Relaxed structures: CdZn5Se3Te3

In CdZn5Se3Te3, one Zn atom in 15 (site 3 of 5) was replaced by Li or Au. All runs used one cell of 36 atoms, in which the atoms and the lattice relaxed.

CdZn5Se3Te3 (Cm), relaxed in r2SCAN:
{"group": "Cm", "cell": {"a": 15.707, "b": 4.216, "c": 9.994, "beta": 105.62}, "sites": [["Cd", "2a", 0.064, 0.5, 0.1201], ["Se", "2a", 0.168, 0, 0.1852], ["Se", "2a", 0.2615, 0.5, 0.9025], ["Se", "2a", 0.3153, 0.5, 0.5151], ["Te", "2a", 0.1015, 0, 0.5659], ["Te", "2a", 0.4245, 0, 0.2431], ["Te", "2a", 0.4796, 0, 0.8341], ["Zn", "2a", 0.1167, 0.5, 0.726], ["Zn", "2a", 0.2301, 0, 0.4388], ["Zn", "2a", 0.2753, 0, 0.0444], ["Zn", "2a", 0.3761, 0.5, 0.771], ["Zn", "2a", 0.4374, 0.5, 0.4038]]}

CdZn5Se3Te3 (Cm), relaxed in PBEsol:
{"group": "Cm", "cell": {"a": 15.582, "b": 4.184, "c": 9.923, "beta": 105.61}, "sites": [["Cd", "2a", 0.0637, 0.5, 0.1201], ["Se", "2a", 0.1677, 0, 0.1848], ["Se", "2a", 0.2616, 0.5, 0.9025], ["Se", "2a", 0.3152, 0.5, 0.5155], ["Te", "2a", 0.1014, 0, 0.5656], ["Te", "2a", 0.4244, 0, 0.2432], ["Te", "2a", 0.4799, 0, 0.8345], ["Zn", "2a", 0.1167, 0.5, 0.726], ["Zn", "2a", 0.2301, 0, 0.4385], ["Zn", "2a", 0.2754, 0, 0.0439], ["Zn", "2a", 0.3763, 0.5, 0.7714], ["Zn", "2a", 0.4374, 0.5, 0.404]]}

Li substituting for Zn (site 3 of 5) in CdZn5Se3Te3 (Cm), 1 in 15, relaxed in r2SCAN:
36
Lattice="-2.7226 0 9.6333 -7.8579 -6.3036 -0.0358 7.8579 -6.3036 0.0358" pbc="T T T"
Zn 4.171 -8.405 0.404
Zn -3.668 -6.3 0.414
Zn 4.19 -4.206 0.449
Cd 0.713 -10.472 1.185
Cd 0.713 -6.338 1.185
Cd 0.649 -2.101 1.165
Se 2.168 -8.405 1.757
Se -5.73 -6.315 1.773
Se 2.128 -4.191 1.808
Te -1.842 -10.489 2.324
Te -1.842 -6.32 2.324
Te -1.879 -2.101 2.34
Zn -2.083 -8.405 3.934
Zn 5.75 -6.274 3.936
Zn -2.108 -4.232 3.9
Li 2.533 -8.405 4.219
Zn -5.415 -6.31 4.224
Zn 2.443 -4.196 4.26
Se -4.31 -8.405 4.969
Se 3.57 -6.228 4.998
Se -4.288 -4.278 4.962
Te 0.056 -8.405 5.431
Te -7.814 -6.299 5.415
Te 0.044 -4.207 5.451
Zn -0.165 -10.47 7
Zn -0.165 -6.34 7
Zn -0.168 -2.101 7.011
Zn -4.046 -8.405 7.424
Zn 3.805 -6.269 7.413
Zn -4.053 -4.237 7.377
Te -2.609 -2.101 8.032
Te -2.583 -10.504 8.07
Te -2.583 -6.305 8.07
Se -6.216 -8.405 8.668
Se 1.657 -6.29 8.687
Se -6.201 -4.216 8.651

Li substituting for Zn (site 3 of 5) in CdZn5Se3Te3 (Cm), 1 in 15, relaxed in PBEsol:
36
Lattice="-2.6963 0 9.5608 -7.7881 -6.2586 -0.0373 7.7881 -6.2586 0.0373" pbc="T T T"
Zn 4.136 -8.345 0.396
Zn -3.634 -6.256 0.406
Zn 4.154 -4.175 0.443
Cd 0.703 -10.394 1.175
Cd 0.703 -6.295 1.175
Cd 0.636 -2.086 1.156
Se 2.148 -8.345 1.755
Se -5.687 -6.27 1.754
Se 2.101 -4.161 1.791
Te -1.827 -10.414 2.308
Te -1.827 -6.276 2.308
Te -1.869 -2.086 2.325
Zn -2.061 -8.345 3.905
Zn 5.699 -6.229 3.909
Zn -2.089 -4.202 3.871
Li 2.526 -8.345 4.191
Zn -5.37 -6.269 4.188
Zn 2.418 -4.162 4.226
Se -4.273 -8.345 4.934
Se -4.258 -4.246 4.926
Se 3.53 -6.185 4.964
Te 0.073 -8.345 5.378
Te -7.745 -6.254 5.371
Te 0.044 -4.177 5.408
Zn -0.157 -10.392 6.942
Zn -0.157 -6.297 6.942
Zn -0.164 -2.086 6.957
Zn -4.009 -4.208 7.326
Zn -4.004 -8.345 7.372
Zn 3.779 -6.223 7.364
Te -2.553 -10.427 8.012
Te -2.553 -6.262 8.012
Te -2.585 -2.086 7.976
Se -6.158 -8.345 8.603
Se 1.646 -6.246 8.623
Se -6.143 -4.185 8.586

Au substituting for Zn (site 3 of 5) in CdZn5Se3Te3 (Cm), 1 in 15, relaxed in r2SCAN:
36
Lattice="-2.7712 0 9.641 -7.8508 -6.3433 0.0058 7.8508 -6.3433 -0.0058" pbc="T T T"
Zn 4.237 -8.458 0.364
Zn -3.641 -6.357 0.443
Zn 4.21 -4.215 0.437
Cd 0.637 -2.114 1.14
Cd 0.705 -10.571 1.179
Cd 0.705 -6.344 1.179
Se 2.169 -8.458 1.645
Se -5.723 -6.366 1.783
Se 2.128 -4.207 1.777
Te -1.826 -10.554 2.354
Te -1.826 -6.361 2.354
Te -1.872 -2.114 2.362
Zn -2.105 -8.458 3.924
Zn 5.737 -6.322 3.889
Zn -2.114 -4.25 3.895
Au 2.279 -8.458 4.224
Zn -5.447 -6.368 4.235
Zn 2.403 -4.204 4.229
Se -4.329 -8.458 4.98
Se 3.541 -6.256 4.954
Se -4.309 -4.316 4.959
Te -7.823 -6.341 5.462
Te 0.028 -4.231 5.457
Te -0.034 -8.458 5.554
Zn -0.198 -10.594 7.034
Zn -0.198 -6.321 7.034
Zn -0.194 -2.114 6.994
Zn -4.078 -8.458 7.444
Zn 3.757 -6.329 7.39
Zn -4.094 -4.244 7.396
Te -2.65 -2.114 8.012
Te -2.638 -10.582 8.062
Te -2.638 -6.333 8.062
Se -6.242 -8.458 8.702
Se 1.633 -6.318 8.693
Se -6.218 -4.254 8.699

Au substituting for Zn (site 3 of 5) in CdZn5Se3Te3 (Cm), 1 in 15, relaxed in PBEsol:
36
Lattice="-2.7281 0 9.5657 -7.7999 -6.2832 -0.0148 7.7999 -6.2832 0.0148" pbc="T T T"
Zn 4.19 -8.378 0.384
Zn -3.622 -6.291 0.421
Zn 4.178 -4.181 0.436
Cd 0.63 -2.094 1.14
Cd 0.696 -10.464 1.165
Cd 0.696 -6.291 1.165
Se 2.139 -8.378 1.676
Se -5.69 -6.301 1.753
Se 2.11 -4.171 1.768
Te -1.819 -10.455 2.321
Te -1.819 -6.3 2.321
Te -1.863 -2.094 2.339
Zn -2.089 -8.378 3.886
Zn 5.723 -6.26 3.879
Zn -2.077 -4.212 3.864
Au 2.335 -8.378 4.239
Zn -5.398 -6.3 4.186
Zn 2.402 -4.172 4.201
Se -4.296 -8.378 4.934
Se 3.54 -6.204 4.938
Se -4.26 -4.268 4.923
Te -7.755 -6.277 5.397
Te 0.045 -4.195 5.412
Te -0.021 -8.378 5.477
Zn -0.172 -2.094 6.944
Zn -0.176 -10.482 6.977
Zn -0.176 -6.273 6.977
Zn -4.041 -4.205 7.342
Zn -4.031 -8.378 7.379
Zn 3.759 -6.267 7.357
Te -2.595 -10.478 8.001
Te -2.595 -6.277 8.001
Te -2.605 -2.094 7.959
Se -6.181 -8.378 8.62
Se 1.639 -6.265 8.632
Se -6.161 -4.207 8.617
